Relaxed structures from a DFT study of interstitial H in ZrO2 (P21/c)

They can include metastable forms and reference structures, such as a clean host or a free molecule. Learned potentials proposed many of the starting structures, and made any amorphous part.

A periodic cell (HO48Zr24, charge +1), relaxed in r2SCAN:
73
Lattice="6.0144 -5.2253 -5.2696 6.0144 5.2253 -5.2696 3.4302 0 10.5104" pbc="T T T"
O 8.541 0.836 -7.059
Zr 10.29 -0.235 -6.789
Zr 7.392 -2.837 -6.362
Zr 7.369 2.372 -6.367
O 9.122 -1.773 -6.086
O 10.942 1.257 -5.385
O 11.435 -1.279 -5.151
O 6.298 -1.288 -5.142
O 6.273 3.942 -5.149
O 8.117 1.741 -4.45
O 8.118 -3.49 -4.438
Zr 9.866 2.801 -4.169
Zr 9.858 -2.402 -4.149
Zr 6.955 0.204 -3.726
Zr 12.088 0.205 -3.74
O 8.679 -0.879 -3.449
O 10.515 1.333 -2.755
O 5.373 -3.922 -2.745
O 5.341 1.316 -2.738
O 5.796 -1.374 -2.52
O 11.003 -1.361 -2.519
O 5.848 3.855 -2.518
O 7.69 -4.375 -1.812
O 2.512 0.832 -1.813
O 12.826 0.846 -1.791
O 7.684 0.853 -1.814
Zr 4.284 -0.206 -1.459
Zr 9.434 -0.226 -1.528
Zr 14.551 -0.244 -1.531
Zr 6.506 -2.849 -1.106
Zr 6.509 2.382 -1.102
O 3.108 -1.771 -0.88
O 8.228 -1.743 -0.825
O 8.245 3.458 -0.83
O 4.926 1.256 -0.095
O 10.103 1.265 -0.113
O 5.411 -1.274 0.125
O 10.565 -1.276 0.108
O 7.243 -3.485 0.822
O 7.25 1.736 0.821
O 12.408 1.8 0.864
Zr 8.964 -2.373 1.091
Zr 8.981 2.808 1.093
Zr 0.946 0.186 1.537
Zr 6.07 0.211 1.546
Zr 11.232 0.212 1.522
O 2.675 -0.885 1.8
O 7.806 -0.864 1.81
O 12.965 -0.878 1.79
O 7.819 4.35 1.816
O 9.604 -3.868 2.523
O 4.495 1.331 2.534
O 9.655 1.341 2.514
O 10.146 -1.351 2.73
O 10.146 3.882 2.729
O 4.989 -1.36 2.754
O 6.831 0.859 3.456
Zr 3.405 -0.236 3.731
Zr 8.577 -0.234 3.719
Zr 5.654 -2.827 4.163
Zr 5.643 2.374 4.164
O 7.409 -1.773 4.429
O 7.37 3.46 4.452
O 9.225 -3.97 5.149
O 9.212 1.24 5.153
O 4.042 1.273 5.165
O 4.541 -1.257 5.378
O 6.41 1.669 6.085
Zr 8.201 -2.494 6.323
Zr 8.135 2.832 6.362
H 7.384 0.119 6.504
Zr 5.05 0.245 6.79
O 7.029 -0.712 6.921

A periodic cell (HO48Zr24, charge -1), relaxed in r2SCAN:
73
Lattice="6.0144 -5.2253 -5.2696 6.0144 5.2253 -5.2696 3.4302 0 10.5104" pbc="T T T"
O 8.559 0.915 -7.091
Zr 10.273 -0.238 -6.804
Zr 7.351 -2.85 -6.387
Zr 7.349 2.401 -6.349
O 9.084 -1.741 -6.093
O 10.9 1.248 -5.399
O 6.267 -1.28 -5.173
O 11.419 -1.284 -5.159
O 6.206 3.943 -5.13
O 8.137 -3.517 -4.479
O 8.14 1.722 -4.482
Zr 9.85 -2.403 -4.182
Zr 9.828 2.837 -4.151
Zr 4.698 -2.407 -4.067
Zr 6.932 0.215 -3.775
Zr 12.07 0.222 -3.76
O 8.71 -0.86 -3.485
O 5.425 -3.996 -2.806
O 5.359 1.328 -2.767
O 10.517 1.35 -2.76
O 6.079 -1.269 -2.588
O 10.995 -1.352 -2.526
O 5.821 3.844 -2.51
H 4.34 -2.325 -1.973
O 2.531 0.887 -1.857
O 7.727 0.922 -1.859
O 7.69 -4.33 -1.831
O 12.833 0.882 -1.836
Zr 4.245 -0.351 -1.592
Zr 9.404 -0.228 -1.55
Zr 14.552 -0.221 -1.539
Zr 6.409 -2.821 -1.164
Zr 6.478 2.352 -1.119
O 8.199 -1.72 -0.829
O 8.199 3.495 -0.779
O 2.851 -1.528 -0.627
O 4.934 1.223 -0.134
O 10.081 1.268 -0.129
O 5.377 -1.31 0.102
O 10.539 -1.267 0.098
O 7.223 -3.496 0.779
O 7.254 1.705 0.807
O 12.406 1.738 0.823
Zr 8.946 -2.393 1.065
Zr 8.968 2.828 1.102
Zr 0.953 0.189 1.501
Zr 6.044 0.209 1.517
Zr 11.2 0.221 1.514
O 7.765 -0.902 1.822
O 12.924 -0.89 1.806
O 7.78 4.342 1.815
O 2.614 -0.943 1.921
O 9.619 -3.878 2.485
O 4.483 1.337 2.504
O 9.631 1.333 2.496
O 10.116 -1.345 2.724
O 10.112 3.882 2.737
O 4.97 -1.34 2.753
O 6.814 0.874 3.432
Zr 8.539 -0.246 3.733
Zr 3.367 -0.228 3.761
Zr 5.628 2.39 4.142
Zr 5.643 -2.827 4.164
O 7.345 3.492 4.434
O 7.361 -1.747 4.461
O 9.225 -3.963 5.114
O 4.049 1.273 5.142
O 9.205 1.27 5.12
O 4.533 -1.272 5.386
O 6.366 1.753 6.05
Zr 8.104 2.82 6.369
Zr 5.19 0.24 6.777
O 6.972 -0.791 6.982

A periodic cell (HO48Zr24, charge +1), relaxed in r2SCAN:
73
Lattice="6.0144 -5.2253 -5.2696 6.0144 5.2253 -5.2696 3.4302 0 10.5104" pbc="T T T"
O 8.544 0.878 -7.125
Zr 10.26 -0.228 -6.84
Zr 7.338 -2.824 -6.398
Zr 7.35 2.382 -6.409
O 9.081 -1.743 -6.125
O 10.892 1.267 -5.409
O 6.258 -1.278 -5.168
O 11.416 -1.262 -5.204
O 6.267 3.956 -5.19
O 8.117 -3.505 -4.488
O 8.09 1.734 -4.481
Zr 9.851 -2.385 -4.225
Zr 9.798 2.818 -4.18
Zr 6.914 0.214 -3.766
Zr 12.071 0.206 -3.773
O 8.645 -0.889 -3.489
O 10.491 1.329 -2.782
O 5.343 1.36 -2.777
O 5.414 -3.879 -2.742
O 10.983 -1.352 -2.567
O 5.859 3.91 -2.552
O 5.802 -1.321 -2.533
O 7.821 -4.193 -1.875
H 8.414 -3.409 -1.942
O 12.832 0.851 -1.866
O 2.504 0.88 -1.849
O 7.678 0.871 -1.846
Zr 4.22 -0.19 -1.561
Zr 9.403 -0.227 -1.575
Zr 14.564 -0.231 -1.588
Zr 6.496 2.399 -1.151
Zr 6.357 -2.747 -1.073
O 8.222 -1.806 -0.907
O 3.066 -1.735 -0.833
O 8.216 3.528 -0.846
O 4.924 1.275 -0.153
O 10.071 1.253 -0.156
O 5.378 -1.262 0.092
O 10.53 -1.29 0.066
O 7.21 -3.481 0.772
O 7.246 1.747 0.771
O 12.414 1.716 0.77
Zr 8.96 -2.411 1.062
Zr 8.981 2.824 1.07
Zr 0.9 0.204 1.45
Zr 6.073 0.238 1.492
Zr 11.204 0.205 1.478
O 7.792 -0.872 1.749
O 2.624 -0.887 1.829
O 12.951 -0.877 1.761
O 7.795 4.346 1.77
O 9.625 -3.881 2.468
O 4.462 1.34 2.486
O 9.634 1.336 2.471
O 4.997 -1.373 2.709
O 10.114 -1.346 2.702
O 10.124 3.874 2.694
O 6.8 0.859 3.404
Zr 3.505 -0.314 3.722
Zr 8.541 -0.223 3.692
Zr 5.654 -2.874 4.129
Zr 5.633 2.395 4.123
O 7.374 -1.758 4.404
O 7.367 3.472 4.397
O 9.204 -3.967 5.106
O 4.053 1.233 5.107
O 9.203 1.26 5.098
O 4.566 -1.302 5.342
O 6.377 1.742 6.038
Zr 8.109 -2.395 6.326
Zr 8.113 2.827 6.316
Zr 5.197 0.22 6.751
O 6.924 -0.874 7.033

A periodic cell (HO48Zr24, charge +1), relaxed in r2SCAN:
73
Lattice="6.0144 -5.2253 -5.2696 6.0144 5.2253 -5.2696 3.4302 0 10.5104" pbc="T T T"
O 8.537 0.873 -7.097
Zr 10.259 -0.22 -6.817
Zr 7.333 -2.823 -6.369
Zr 7.346 2.38 -6.385
O 9.08 -1.745 -6.103
O 10.896 1.27 -5.386
O 11.417 -1.256 -5.186
O 6.258 3.947 -5.171
O 6.253 -1.28 -5.142
O 8.082 1.737 -4.455
O 8.107 -3.491 -4.437
Zr 9.854 -2.376 -4.212
Zr 9.795 2.819 -4.158
Zr 12.065 0.21 -3.751
Zr 6.908 0.213 -3.743
O 8.642 -0.886 -3.464
O 10.488 1.333 -2.757
O 5.337 1.359 -2.751
O 5.404 -3.88 -2.724
O 10.978 -1.352 -2.546
O 5.802 -1.321 -2.508
O 5.856 3.908 -2.533
H 8.392 -3.511 -2.216
O 7.804 -4.209 -1.866
O 2.497 0.876 -1.813
O 7.675 0.88 -1.828
O 12.828 0.855 -1.843
Zr 14.555 -0.232 -1.568
Zr 4.217 -0.195 -1.533
Zr 9.397 -0.226 -1.55
Zr 6.491 2.398 -1.126
Zr 6.376 -2.743 -1.047
O 8.198 -1.765 -0.854
O 3.062 -1.741 -0.813
O 8.212 3.528 -0.823
O 4.918 1.277 -0.128
O 10.066 1.255 -0.13
O 5.375 -1.262 0.118
O 10.528 -1.289 0.091
O 7.216 -3.49 0.789
O 7.239 1.746 0.796
O 12.407 1.716 0.797
Zr 8.958 -2.408 1.086
Zr 8.974 2.822 1.096
Zr 0.883 0.188 1.468
Zr 6.065 0.237 1.517
Zr 11.2 0.204 1.505
O 2.626 -0.883 1.845
O 7.781 -0.877 1.786
O 12.95 -0.875 1.784
O 7.788 4.345 1.794
O 9.622 -3.881 2.495
O 4.443 1.343 2.51
O 9.628 1.335 2.496
O 4.989 -1.368 2.74
O 10.108 -1.347 2.729
O 10.117 3.872 2.719
O 6.789 0.861 3.43
Zr 8.532 -0.226 3.719
Zr 3.5 -0.31 3.755
Zr 5.622 2.396 4.148
Zr 5.65 -2.871 4.155
O 7.367 -1.757 4.435
O 7.358 3.472 4.421
O 9.202 -3.973 5.13
O 4.05 1.234 5.136
O 9.196 1.258 5.123
O 4.56 -1.301 5.37
O 6.37 1.742 6.066
Zr 8.102 2.822 6.339
Zr 8.105 -2.395 6.357
Zr 5.189 0.219 6.78
O 6.92 -0.872 7.061

A periodic cell (HO48Zr24, charge -1), relaxed in r2SCAN:
73
Lattice="6.0144 -5.2253 -5.2696 6.0144 5.2253 -5.2696 3.4302 0 10.5104" pbc="T T T"
O 8.568 0.916 -7.189
Zr 10.239 -0.209 -6.774
Zr 7.351 -2.838 -6.353
Zr 7.376 2.367 -6.38
O 9.068 -1.732 -6.062
O 10.991 1.262 -5.406
O 11.411 -1.28 -5.15
O 6.252 -1.238 -5.133
O 6.296 3.951 -5.136
O 8.334 1.509 -4.644
O 8.109 -3.492 -4.433
Zr 9.854 -2.398 -4.156
Zr 9.855 2.805 -4.19
Zr 4.747 2.808 -4.117
Zr 12.089 0.198 -3.758
Zr 6.954 0.335 -3.658
O 8.666 -0.898 -3.415
H 6.947 2.297 -3.196
O 5.364 -3.87 -2.758
O 10.509 1.321 -2.759
O 5.128 1.253 -2.692
O 5.825 -1.355 -2.504
O 11.017 -1.372 -2.518
O 5.752 3.961 -2.478
O 7.69 -4.383 -1.819
O 2.479 0.843 -1.782
O 12.842 0.853 -1.835
O 7.619 0.711 -1.699
Zr 9.427 -0.266 -1.53
Zr 4.256 -0.229 -1.498
Zr 14.574 -0.239 -1.54
Zr 6.494 2.382 -1.204
Zr 6.511 -2.841 -1.126
O 8.244 3.439 -0.868
O 8.269 -1.811 -0.823
O 3.053 -1.744 -0.795
O 10.078 1.247 -0.135
O 4.913 1.258 -0.096
O 5.414 -1.288 0.118
O 10.568 -1.296 0.1
O 7.258 -3.497 0.823
O 7.247 1.739 0.797
O 12.425 1.718 0.757
Zr 8.984 -2.412 1.102
Zr 8.973 2.803 1.079
Zr 0.914 0.211 1.534
Zr 6.079 0.222 1.508
Zr 11.239 0.21 1.483
O 2.641 -0.915 1.807
O 7.811 -0.881 1.801
O 12.934 -0.911 1.793
O 7.806 4.34 1.793
O 9.633 -3.892 2.503
O 4.498 1.324 2.523
O 9.64 1.326 2.496
O 4.988 -1.356 2.743
O 10.133 -1.355 2.742
O 10.115 3.86 2.733
O 6.842 0.869 3.433
Zr 3.415 -0.245 3.725
Zr 8.574 -0.227 3.732
Zr 5.647 -2.849 4.142
Zr 5.658 2.369 4.171
O 7.372 -1.74 4.423
O 7.391 3.469 4.453
O 9.213 -3.966 5.133
O 4.075 1.24 5.147
O 9.244 1.297 5.152
O 4.539 -1.29 5.37
O 6.407 1.709 6.074
Zr 8.139 -2.373 6.361
Zr 5.207 0.205 6.795
O 6.894 -0.93 7.089

A periodic cell (HO96Zr48, charge +1), relaxed in r2SCAN:
145
Lattice="-4.2916 10.4506 -5.2504 -4.2916 -10.4506 -5.2504 -6.8758 0 10.5295" pbc="T T T"
Zr -7.658 0.198 -8.972
O -9.24 1.323 -7.996
O -8.767 -1.357 -7.754
O -6.924 -4.364 -7.054
O -6.923 0.865 -7.05
Zr -10.344 -0.221 -6.77
Zr -8.105 -2.839 -6.345
Zr -8.11 2.391 -6.349
O -6.383 -1.745 -6.052
O -6.386 3.484 -6.065
O -4.531 -9.181 -5.36
O -4.551 -3.975 -5.355
O -9.686 1.27 -5.361
O -4.535 1.264 -5.358
O -4.537 6.492 -5.359
O -9.203 -1.271 -5.126
O -7.344 -3.543 -4.424
O -7.364 1.744 -4.426
O -7.362 6.974 -4.42
Zr -5.558 -7.702 -4.183
Zr -10.809 -2.357 -4.139
Zr -5.625 -2.375 -4.141
Zr -5.628 2.827 -4.144
Zr -5.623 8.055 -4.142
H -6.375 -5.122 -4.035
Zr -8.707 -4.96 -3.716
Zr -3.377 -5.01 -3.722
Zr -8.543 0.219 -3.715
Zr -3.388 0.22 -3.718
Zr -8.539 5.449 -3.702
Zr -3.39 5.442 -3.725
O -6.731 -5.927 -3.594
O -6.813 -0.875 -3.431
O -11.967 -0.845 -3.428
O -6.809 4.356 -3.432
O -10.166 -3.853 -2.714
O -4.99 -3.894 -2.735
O -10.119 1.349 -2.73
O -4.962 1.345 -2.729
O -4.966 6.566 -2.723
O -4.546 -6.583 -2.515
O -9.639 -1.339 -2.494
O -4.483 -1.35 -2.505
O -9.633 3.881 -2.497
O -4.48 3.877 -2.501
O -7.814 -4.375 -1.813
O -2.654 -4.365 -1.801
O -12.942 0.874 -1.79
O -7.79 0.87 -1.792
O -2.643 0.865 -1.78
O -7.792 6.097 -1.788
Zr -6.045 -5.407 -1.457
Zr -11.21 -0.216 -1.499
Zr -6.054 -0.214 -1.51
Zr -6.065 5.002 -1.521
Zr -8.968 -2.824 -1.077
Zr -3.813 -2.823 -1.091
Zr -8.977 2.394 -1.088
Zr -3.813 2.406 -1.094
Zr -8.982 7.624 -1.084
O -7.217 -6.971 -0.875
O -2.081 -1.751 -0.817
O -12.392 -1.742 -0.795
O -7.232 -1.745 -0.805
O -7.238 3.476 -0.808
O -2.057 3.461 -0.828
O -7.247 8.718 -0.811
O -10.544 -3.959 -0.091
O -5.396 -3.952 -0.097
O -10.55 1.268 -0.093
O -5.375 1.275 -0.098
O -10.553 6.493 -0.094
O -5.423 6.511 -0.088
O -10.065 -6.498 0.126
O -4.914 -6.481 0.127
O -10.064 -1.271 0.137
O -4.91 -1.262 0.13
O -10.064 3.957 0.135
O -4.919 3.981 0.127
O -8.221 -8.694 0.824
O -13.376 -3.484 0.847
O -8.214 -3.481 0.833
O -13.375 1.739 0.843
O -8.224 1.741 0.836
O -8.234 6.98 0.84
O -3.074 1.817 0.879
Zr -6.482 -7.624 1.108
Zr -11.637 -2.403 1.126
Zr -6.488 -2.382 1.124
Zr -11.638 2.828 1.126
Zr -6.498 2.823 1.112
Zr -9.395 -5.01 1.536
Zr -9.408 0.217 1.548
Zr -4.247 0.226 1.544
Zr -9.406 5.445 1.544
O -7.656 -6.092 1.802
O -12.816 -0.881 1.845
O -7.67 -0.865 1.827
O -2.507 -0.852 1.801
O -12.83 4.347 1.839
O -7.659 4.364 1.824
O -10.974 -3.888 2.536
O -5.825 -3.873 2.529
O -10.983 1.341 2.539
O -5.826 1.355 2.532
O -10.985 6.567 2.538
O -5.331 3.901 2.743
O -10.485 -6.574 2.752
O -10.494 -1.35 2.769
O -5.343 -1.333 2.755
O -10.498 3.88 2.765
O -10.496 9.107 2.761
O -8.653 -4.361 3.462
O -8.658 0.87 3.469
O -3.502 0.863 3.463
O -8.664 6.087 3.475
Zr -12.057 -5.452 3.731
Zr -6.914 -5.441 3.741
Zr -12.064 -0.221 3.762
Zr -6.926 -0.217 3.751
Zr -12.071 5.005 3.761
Zr -6.94 5.003 3.764
Zr -9.815 -8.053 4.164
Zr -9.835 -2.838 4.176
Zr -9.842 2.391 4.177
Zr -4.682 2.394 4.158
Zr -9.837 7.62 4.176
O -8.092 -6.968 4.45
O -8.104 -1.749 4.455
O -8.104 3.474 4.455
O -6.257 1.271 5.155
O -10.914 -6.501 5.392
O -10.929 -1.273 5.4
O -5.779 -1.265 5.386
O -10.933 3.955 5.397
O -10.927 9.182 5.392
O -9.09 -3.486 6.098
O -9.086 1.741 6.102
Zr -7.349 -2.397 6.376
Zr -7.349 2.825 6.374
Zr -5.121 0.227 6.79
O -8.535 -0.874 7.089
O -8.528 4.356 7.073
O -6.689 1.344 7.79
Zr -7.781 -0.228 8.999

A periodic cell (HO96Zr48, charge -1), relaxed in r2SCAN:
145
Lattice="-4.2916 10.4506 -5.2504 -4.2916 -10.4506 -5.2504 -6.8758 0 10.5295" pbc="T T T"
Zr -7.633 0.198 -8.996
O -9.167 1.242 -8.023
O -8.761 -1.373 -7.768
O -6.924 -4.365 -7.052
O -6.903 0.872 -7.056
Zr -10.332 -0.225 -6.772
Zr -8.098 -2.833 -6.358
Zr -8.168 2.408 -6.395
O -6.361 -1.749 -6.077
O -6.379 3.485 -6.076
O -4.513 -9.189 -5.362
O -4.518 -3.951 -5.38
O -9.709 1.26 -5.359
O -4.528 1.264 -5.364
O -4.517 6.487 -5.367
O -9.193 -1.265 -5.137
O -7.369 1.743 -4.451
O -7.37 -3.444 -4.432
O -7.345 6.95 -4.431
Zr -5.634 2.823 -4.163
Zr -5.621 8.05 -4.152
Zr -10.766 -2.39 -4.138
Zr -5.616 -2.397 -4.143
Zr -5.608 -7.624 -4.043
Zr -3.358 -4.993 -3.758
Zr -8.536 -4.983 -3.729
Zr -8.533 0.225 -3.729
Zr -3.387 0.215 -3.722
Zr -8.544 5.434 -3.734
Zr -3.384 5.436 -3.726
O -6.748 -5.982 -3.54
O -11.953 -0.882 -3.418
O -6.794 -0.861 -3.443
O -6.81 4.344 -3.44
O -4.936 -3.875 -2.751
O -10.119 -3.879 -2.731
O -10.107 1.343 -2.721
O -4.958 1.343 -2.738
O -4.961 6.554 -2.743
O -4.224 -6.487 -2.571
O -9.619 -1.349 -2.502
O -4.472 -1.345 -2.504
O -9.627 3.883 -2.497
O -4.477 3.875 -2.505
H -6.01 -7.531 -2.001
O -7.769 -4.345 -1.84
O -2.583 -4.312 -1.83
O -12.93 0.867 -1.779
O -7.775 0.873 -1.803
O -2.632 0.868 -1.796
O -7.783 6.094 -1.807
Zr -6.06 -5.581 -1.585
Zr -11.193 -0.225 -1.505
Zr -6.041 -0.219 -1.518
Zr -6.048 5.001 -1.523
Zr -8.944 -2.852 -1.102
Zr -3.823 -2.858 -1.104
Zr -8.96 2.387 -1.089
Zr -3.795 2.401 -1.084
Zr -8.96 7.614 -1.089
O -12.378 -1.746 -0.795
O -7.224 -1.745 -0.811
O -2.086 -1.735 -0.806
O -7.23 3.481 -0.806
O -2.073 3.468 -0.794
O -7.233 8.711 -0.806
O -7.456 -6.762 -0.6
O -10.525 -3.962 -0.106
O -5.373 -4 -0.117
O -10.528 1.262 -0.095
O -5.377 1.264 -0.102
O -10.53 6.499 -0.089
O -5.391 6.495 -0.115
O -4.928 -6.535 0.109
O -10.047 -1.275 0.13
O -4.901 -1.275 0.124
O -10.041 3.954 0.136
O -4.905 3.958 0.124
O -10.11 -6.497 0.156
O -8.203 -8.74 0.839
O -13.354 -3.497 0.843
O -8.194 -3.511 0.821
O -13.347 1.742 0.847
O -8.201 1.734 0.83
O -8.202 6.961 0.831
O -3.059 1.754 0.857
Zr -6.503 -7.606 1.134
Zr -11.613 -2.409 1.12
Zr -6.466 -2.412 1.101
Zr -11.621 2.833 1.131
Zr -6.469 2.829 1.117
Zr -9.385 -5.02 1.544
Zr -9.384 0.209 1.541
Zr -4.241 0.223 1.539
Zr -9.39 5.445 1.548
O -12.788 -0.891 1.835
O -7.651 -0.884 1.816
O -2.516 -0.879 1.82
O -7.659 4.348 1.824
O -12.746 4.402 1.799
O -7.696 -6.138 1.925
O -10.957 -3.895 2.523
O -5.817 -3.89 2.522
O -10.957 1.338 2.533
O -5.818 1.34 2.525
O -10.947 6.58 2.537
O -10.493 -6.575 2.769
O -5.326 -1.351 2.754
O -10.47 -1.349 2.76
O -10.468 3.876 2.771
O -5.331 3.88 2.755
O -10.484 9.11 2.77
O -8.637 -4.345 3.469
O -8.633 0.868 3.459
O -3.475 0.902 3.46
O -8.634 6.092 3.466
Zr -6.901 -0.22 3.739
Zr -12.067 4.998 3.749
Zr -6.909 4.998 3.748
Zr -12.068 -5.466 3.771
Zr -6.911 -5.448 3.771
Zr -12.065 -0.216 3.754
Zr -9.833 -8.056 4.186
Zr -9.816 -2.823 4.167
Zr -9.829 2.385 4.173
Zr -4.679 2.402 4.195
Zr -9.822 7.614 4.175
O -8.08 -1.731 4.448
O -8.089 -6.971 4.476
O -8.104 3.478 4.454
O -6.252 1.269 5.161
O -10.913 -6.499 5.378
O -10.916 -1.267 5.395
O -5.754 -1.265 5.384
O -10.92 3.949 5.396
O -10.913 9.167 5.389
O -9.052 -3.447 6.077
O -9.08 1.733 6.093
Zr -7.331 -2.385 6.376
Zr -7.354 2.825 6.388
Zr -5.104 0.213 6.805
O -8.517 -0.86 7.086
O -8.537 4.339 7.098
O -6.677 1.341 7.79
Zr -7.774 -0.22 9.016

A periodic cell (HO48Zr24, charge +1), relaxed in r2SCAN:
73
Lattice="6.0144 -5.2253 -5.2696 6.0144 5.2253 -5.2696 3.4302 0 10.5104" pbc="T T T"
O 8.545 0.942 -7.111
Zr 10.256 -0.201 -6.801
Zr 7.353 -2.823 -6.379
O 9.07 -1.709 -6.092
O 10.896 1.307 -5.393
O 6.257 -1.263 -5.167
O 11.412 -1.241 -5.176
O 6.288 3.972 -5.166
O 8.105 -3.484 -4.467
O 8.112 1.746 -4.502
Zr 9.84 -2.383 -4.185
Zr 9.864 2.801 -4.123
Zr 6.956 0.225 -3.772
Zr 12.083 0.22 -3.756
Zr 6.889 -4.971 -3.717
O 8.663 -0.867 -3.466
O 10.497 1.343 -2.755
O 5.361 1.363 -2.779
O 5.331 -3.851 -2.742
O 5.85 -1.323 -2.541
O 10.983 -1.341 -2.54
O 5.814 3.906 -2.529
O 7.671 -4.338 -1.829
O 2.549 0.89 -1.823
O 7.677 0.889 -1.847
O 12.829 0.878 -1.842
Zr 14.56 -0.203 -1.566
Zr 4.347 -0.116 -1.607
Zr 9.403 -0.219 -1.543
Zr 6.49 -2.815 -1.111
Zr 6.516 2.43 -1.128
O 8.237 3.503 -0.851
O 8.214 -1.725 -0.829
O 2.93 -1.577 -0.776
H 2.388 -0.941 -0.265
O 4.93 1.304 -0.149
O 10.062 1.274 -0.137
O 5.333 -1.256 0.068
O 10.551 -1.264 0.087
O 7.229 -3.473 0.797
O 12.394 1.741 0.783
O 7.245 1.754 0.786
Zr 8.977 -2.394 1.078
Zr 8.977 2.846 1.069
Zr 6.061 0.233 1.492
Zr 11.205 0.223 1.487
O 2.628 -0.862 1.762
O 7.769 -0.886 1.788
O 12.934 -0.862 1.792
O 7.793 4.363 1.786
O 9.65 -3.889 2.489
O 4.483 1.345 2.483
O 9.607 1.326 2.48
O 4.958 -1.348 2.722
O 10.111 -1.342 2.714
O 10.112 3.861 2.716
O 6.802 0.876 3.41
Zr 3.4 -0.195 3.709
Zr 8.517 -0.241 3.697
Zr 10.67 2.322 4.097
Zr 5.633 2.399 4.132
Zr 5.627 -2.833 4.151
O 7.347 -1.736 4.431
O 7.375 3.49 4.424
O 9.201 -3.949 5.128
O 4.056 1.28 5.121
O 9.179 1.262 5.11
O 4.543 -1.254 5.355
O 6.388 1.74 6.054
Zr 8.113 -2.385 6.335
Zr 8.101 2.863 6.335
Zr 5.205 0.222 6.768
O 6.933 -0.881 7.08

A periodic cell (HO96Zr48, charge -1), relaxed in r2SCAN:
145
Lattice="-4.2916 10.4506 -5.2504 -4.2916 -10.4506 -5.2504 -6.8758 0 10.5295" pbc="T T T"
Zr -7.686 0.223 -9.001
O -8.779 -1.335 -7.751
O -6.902 0.911 -7.155
O -6.947 -4.342 -7.048
Zr -10.342 -0.207 -6.742
Zr -8.094 2.378 -6.361
Zr -8.131 -2.812 -6.331
O -6.401 -1.716 -6.052
O -6.393 3.513 -6.07
O -4.555 -9.18 -5.366
O -4.551 -3.951 -5.361
O -4.49 1.27 -5.387
O -4.551 6.491 -5.365
O -9.665 1.314 -5.331
O -9.221 -1.224 -5.113
O -7.142 1.535 -4.632
O -7.374 -3.479 -4.418
O -7.368 6.967 -4.42
Zr -5.626 2.823 -4.175
Zr -5.637 -7.614 -4.142
Zr -10.772 -2.367 -4.128
Zr -5.652 -2.376 -4.128
Zr -5.639 8.062 -4.14
Zr -8.557 -5.008 -3.713
Zr -3.403 -5.003 -3.726
Zr -3.399 0.226 -3.728
Zr -8.557 5.443 -3.709
Zr -3.405 5.445 -3.721
Zr -8.528 0.356 -3.634
O -6.822 -6.099 -3.429
O -12.013 -0.91 -3.405
O -6.824 -0.878 -3.391
O -6.824 4.331 -3.446
H -8.512 2.299 -3.158
O -4.972 -9.109 -2.731
O -10.126 -3.883 -2.728
O -4.978 -3.88 -2.729
O -10.36 1.268 -2.672
O -4.979 1.342 -2.733
O -4.979 6.575 -2.733
O -4.49 -6.57 -2.508
O -9.661 -1.354 -2.483
O -4.476 -1.35 -2.498
O -4.486 3.883 -2.506
O -9.727 3.974 -2.469
O -7.806 -4.371 -1.787
O -2.643 -4.344 -1.812
O -13.013 0.827 -1.756
O -2.648 0.876 -1.805
O -7.794 6.096 -1.797
O -7.864 0.719 -1.661
Zr -6.065 -5.452 -1.503
Zr -11.236 -0.229 -1.48
Zr -6.062 -0.247 -1.496
Zr -6.065 5.001 -1.52
Zr -8.985 2.394 -1.19
Zr -8.98 -2.83 -1.09
Zr -3.831 -2.837 -1.091
Zr -3.837 2.394 -1.096
Zr -8.975 7.624 -1.08
O -7.233 -6.97 -0.783
O -12.42 -1.773 -0.782
O -7.217 -1.801 -0.803
O -2.103 -1.737 -0.809
O -7.239 3.461 -0.844
O -2.104 3.488 -0.811
O -7.249 8.723 -0.802
O -10.559 -3.959 -0.098
O -5.403 -3.966 -0.093
O -10.566 1.27 -0.083
O -5.401 1.263 -0.102
O -10.561 6.509 -0.091
O -5.405 6.499 -0.105
O -10.073 -6.49 0.131
O -4.892 -6.493 0.131
O -10.078 -1.276 0.145
O -4.914 -1.272 0.136
O -10.083 3.965 0.127
O -4.927 3.96 0.122
O -8.226 -8.707 0.845
O -13.393 -3.494 0.848
O -8.24 -3.476 0.848
O -13.385 1.746 0.822
O -3.076 1.744 0.828
O -8.236 1.761 0.821
O -8.219 6.963 0.826
Zr -11.656 -2.4 1.128
Zr -6.5 -2.396 1.127
Zr -11.639 2.829 1.108
Zr -6.511 2.822 1.103
Zr -6.449 -7.63 1.157
Zr -9.414 -5.008 1.543
Zr -9.406 0.24 1.523
Zr -4.257 0.222 1.545
Zr -9.408 5.446 1.53
O -7.701 -6.096 1.822
O -12.837 -0.881 1.828
O -7.672 -0.86 1.816
O -2.522 -0.867 1.83
O -12.835 4.357 1.826
O -7.672 4.361 1.81
O -11.005 -3.877 2.537
O -5.836 -3.855 2.536
O -10.982 1.349 2.527
O -5.829 1.349 2.526
O -10.989 6.567 2.528
O -10.518 -6.564 2.764
O -10.515 -1.332 2.772
O -5.346 -1.331 2.763
O -10.503 3.884 2.756
O -5.35 3.879 2.755
O -8.686 -4.337 3.463
O -8.649 0.881 3.45
O -3.496 0.879 3.465
O -8.666 6.086 3.461
Zr -6.923 -0.212 3.743
Zr -12.076 5.011 3.743
Zr -6.921 5.009 3.739
Zr -12.09 -5.436 3.758
Zr -6.961 -5.425 3.762
Zr -12.088 -0.206 3.753
Zr -9.851 -8.058 4.166
Zr -9.861 -2.818 4.176
Zr -9.83 2.398 4.159
Zr -4.678 2.4 4.18
Zr -9.85 7.612 4.172
O -8.126 -6.966 4.448
O -8.119 -1.731 4.453
O -8.104 3.489 4.452
O -6.265 1.274 5.153
O -10.946 -6.488 5.393
O -10.948 -1.264 5.404
O -5.789 -1.263 5.385
O -10.93 3.955 5.387
O -10.944 9.177 5.388
O -9.096 -3.479 6.093
O -9.08 1.746 6.094
Zr -7.361 -2.389 6.372
Zr -7.356 2.839 6.374
Zr -5.117 0.225 6.799
O -8.549 -0.868 7.083
O -8.55 4.357 7.089
O -6.713 1.349 7.779
O -6.233 -1.353 8.012
Zr -7.792 -0.22 9.002
